Relaxed structures: SnGeSi2O8

Biaxial strain was applied to SnGeSi2O8 in the (010) plane. Positive strain is tensile. Indices refer to the conventional cell of the ordered crystal (C2). The atoms and the rest of the lattice relaxed, so that the only stress is the imposed one.

SnGeSi2O8 (C2), -2% biaxial strain in the (010) plane, relaxed in r2SCAN (VASP):
{"group": "C2", "cell": {"a": 6.972, "b": 7.154, "c": 7.04, "beta": 90.11}, "sites": [["Ge", "2a", 0, 0.176, 0], ["O", "4c", 0.0314, 0.6801, 0.7348], ["O", "4c", 0.0466, 0.3115, 0.8001], ["O", "4c", 0.1913, 0.0298, 0.0545], ["O", "4c", 0.2138, 0.9812, 0.4375], ["Si", "4c", 0.1704, 0.5004, 0.762], ["Sn", "2b", 0, 0.8181, 0.5]]}

SnGeSi2O8 (C2), -2% biaxial strain in the (010) plane, relaxed in PBE (VASP):
{"group": "C2", "cell": {"a": 7.142, "b": 7.333, "c": 7.21, "beta": 90.03}, "sites": [["Ge", "2a", 0, 0.8159, 0], ["O", "4c", 0.0411, 0.3248, 0.2699], ["O", "4c", 0.0573, 0.6839, 0.195], ["O", "4c", 0.1846, 0.9626, 0.9407], ["O", "4c", 0.2072, 0.0262, 0.5651], ["Si", "4c", 0.1801, 0.4997, 0.2385], ["Sn", "2b", 0, 0.1897, 0.5]]}

SnGeSi2O8 (C2), -1% biaxial strain in the (010) plane, relaxed in r2SCAN (VASP):
{"group": "C2", "cell": {"a": 7.044, "b": 7.12, "c": 7.112, "beta": 90.11}, "sites": [["Ge", "2a", 0, 0.1771, 0], ["O", "4c", 0.0357, 0.6805, 0.7331], ["O", "4c", 0.05, 0.3118, 0.8021], ["O", "4c", 0.1892, 0.0311, 0.0568], ["O", "4c", 0.2121, 0.9792, 0.4356], ["Si", "4c", 0.1738, 0.5004, 0.762], ["Sn", "2b", 0, 0.8169, 0.5]]}

SnGeSi2O8 (C2), -1% biaxial strain in the (010) plane, relaxed in PBE (VASP):
{"group": "C2", "cell": {"a": 7.215, "b": 7.3, "c": 7.284, "beta": 90.03}, "sites": [["Ge", "2a", 0, 0.8146, 0], ["O", "4c", 0.0454, 0.3245, 0.2718], ["O", "4c", 0.0607, 0.6834, 0.1927], ["O", "4c", 0.1824, 0.9611, 0.9384], ["O", "4c", 0.2055, 0.0285, 0.5673], ["Si", "4c", 0.1833, 0.4996, 0.2385], ["Sn", "2b", 0, 0.1911, 0.5]]}

SnGeSi2O8 (C2), +1% biaxial strain in the (010) plane, relaxed in r2SCAN (VASP):
{"group": "C2", "cell": {"a": 7.186, "b": 7.06, "c": 7.255, "beta": 90.11}, "sites": [["Ge", "2a", 0, 0.1798, 0], ["O", "4c", 0.0445, 0.6812, 0.7295], ["O", "4c", 0.0567, 0.3129, 0.8063], ["O", "4c", 0.1848, 0.0341, 0.0614], ["O", "4c", 0.2086, 0.9744, 0.4317], ["Si", "4c", 0.1804, 0.5004, 0.762], ["Sn", "2b", 0, 0.8141, 0.5]]}

SnGeSi2O8 (C2), +1% biaxial strain in the (010) plane, relaxed in PBE (VASP):
{"group": "C2", "cell": {"a": 7.361, "b": 7.236, "c": 7.431, "beta": 90.03}, "sites": [["Ge", "2a", 0, 0.8117, 0], ["O", "4c", 0.0542, 0.3238, 0.2755], ["O", "4c", 0.0672, 0.682, 0.1882], ["O", "4c", 0.1778, 0.9579, 0.9335], ["O", "4c", 0.2022, 0.0337, 0.5714], ["Si", "4c", 0.1898, 0.4996, 0.2385], ["Sn", "2b", 0, 0.1943, 0.5]]}

SnGeSi2O8 (C2), +2% biaxial strain in the (010) plane, relaxed in r2SCAN (VASP):
{"group": "C2", "cell": {"a": 7.257, "b": 7.044, "c": 7.327, "beta": 90.11}, "sites": [["Ge", "2a", 0, 0.1818, 0], ["O", "4c", 0.049, 0.6809, 0.7274], ["O", "4c", 0.0605, 0.3139, 0.8087], ["O", "4c", 0.1822, 0.0362, 0.064], ["O", "4c", 0.2066, 0.9714, 0.4297], ["Si", "4c", 0.1839, 0.5004, 0.7618], ["Sn", "2b", 0, 0.8122, 0.5]]}

SnGeSi2O8 (C2), +2% biaxial strain in the (010) plane, relaxed in PBE (VASP):
{"group": "C2", "cell": {"a": 7.434, "b": 7.204, "c": 7.504, "beta": 90.03}, "sites": [["Ge", "2a", 0, 0.8101, 0], ["O", "4c", 0.0586, 0.3236, 0.2775], ["O", "4c", 0.0704, 0.6811, 0.1858], ["O", "4c", 0.1756, 0.9562, 0.9311], ["O", "4c", 0.2005, 0.0365, 0.5735], ["Si", "4c", 0.1929, 0.4996, 0.2385], ["Sn", "2b", 0, 0.196, 0.5]]}

SnGeSi2O8 (C2), +2% biaxial strain in the (010) plane, other dimensions held, relaxed in r2SCAN (VASP):
{"group": "C2", "cell": {"a": 7.257, "b": 7.087, "c": 7.327, "beta": 90.11}, "sites": [["Ge", "2a", 0, 0.183, 0], ["O", "4c", 0.0495, 0.6795, 0.7266], ["O", "4c", 0.0613, 0.315, 0.8094], ["O", "4c", 0.1817, 0.0377, 0.0642], ["O", "4c", 0.2057, 0.9704, 0.4292], ["Si", "4c", 0.1844, 0.5004, 0.7619], ["Sn", "2b", 0, 0.8112, 0.5]]}

SnGeSi2O8 (C2), +2% biaxial strain in the (010) plane, other dimensions held, relaxed in PBE (VASP):
{"group": "C2", "cell": {"a": 7.434, "b": 7.267, "c": 7.504, "beta": 90.03}, "sites": [["Ge", "2a", 0, 0.8083, 0], ["O", "4c", 0.0591, 0.3257, 0.2787], ["O", "4c", 0.0719, 0.6797, 0.1846], ["O", "4c", 0.1745, 0.954, 0.9302], ["O", "4c", 0.1994, 0.0381, 0.5739], ["Si", "4c", 0.1938, 0.4996, 0.2386], ["Sn", "2b", 0, 0.1974, 0.5]]}
